Relaxed structures: Hf4CN3

One point defect at a time was put into Hf4CN3: N-on-C antisite; Hf vacancy (next to 6 N). The perfect cell has 32 atoms. Its lattice was held, and the atoms relaxed.

A neutral N-on-C antisite in Hf4CN3 (Pm-3m), 32-atom cell, relaxed in PBE:
{"group": "Im-3m", "cell": {"a": 9.147}, "sites": [["C", "6b", 0, 0, 0.5], ["Hf", "8c", 0.25, 0.25, 0.25], ["Hf", "12d", 0, 0.25, 0.5], ["Hf", "12e", 0, 0, 0.2529], ["N", "2a", 0, 0, 0], ["N", "24h", 0, 0.2488, 0.2488]]}

A neutral Hf vacancy (next to 6 N) in Hf4CN3 (Pm-3m), 32-atom cell, relaxed in PBE:
{"group": "Im-3m", "cell": {"a": 9.147}, "sites": [["C", "8c", 0.25, 0.25, 0.25], ["Hf", "6b", 0, 0, 0.5], ["Hf", "24h", 0, 0.2465, 0.2465], ["N", "12d", 0, 0.25, 0.5], ["N", "12e", 0, 0, 0.2591]]}
